Crystal record: PdNiSn6 (P-1)

The starting structure is a calculated one from the Alexandria database (agm003765417).

Method
We optimised the atoms and lattice with plane-wave PBEsol, keeping the symmetry. For comparison we relaxed it with the hybrid HSE06 and the machine-learned potential PET-OMat-S.

Computing times, on virtual CPUs of a shared AMD EPYC server
Method | k-points | One run
PBEsol | 8×8×7 | 2.4 min on 2 CPUs
HSE06 | 7×7×6 | 2.5 min on 8 CPUs
PET-OMat-S | n/a | under 1 s on 1 CPU
One run is the wall time to compute the 8-atom cell from scratch, at fixed geometry with those k-points, plus any analysis of its bands, orbitals and charges, which differs between methods.

A machine-learned potential finds that this structure, once disturbed, distorts and gains at least 20 meV per atom. The properties listed below are for a state with no moment on Ni. HSE06 tends to make a metal's bands too wide and its moments too large, so a GGA is often nearer to measurement. The density of states is a broadened average over interpolated bands, and can be 20% or more from the value at the Fermi level itself.

Structure
The crystal is triclinic (P-1). Its primitive cell in POSCAR format:
PdNiSn6
1.0
5.7694 -0.0019 0.0083
2.3242 5.4436 0.0135
2.4479 1.3386 5.9646
Ni Pd Sn
1 1 6
Direct
0 0 0
0.5 0.5 0.5
0.0315 0.7893 0.7083
0.9685 0.2107 0.2917
0.2672 0.5839 0.188
0.7328 0.4161 0.812
0.4252 0.0614 0.7398
0.5748 0.9386 0.2602

Stability
At 0 K, PBEsol finds no imaginary vibration at the zone centre, though PET-OMat-S finds it unstable, with imaginary vibration in a supercell of 64 atoms (down to 32i cm⁻¹).

Properties
Formation energy (eV/atom): PBEsol gives −0.169, HSE06 gives −0.118, PET-OMat-S gives −0.134
Volume per atom (Å³): PBEsol gives 23.40, HSE06 gives 23.73, PET-OMat-S gives 24.51
Bulk modulus (GPa): PET-OMat-S gives 62
Density of states at E_F (states/eV per atom): PBEsol gives 0.47, HSE06 gives 0.39
Highest phonon at Γ (cm⁻¹): PBEsol gives 238, PET-OMat-S gives 222

It has no band gap in PBEsol. It has none in HSE06 either. r2SCAN in a DFT program has no result, as its relaxation didn't settle in 14 steps.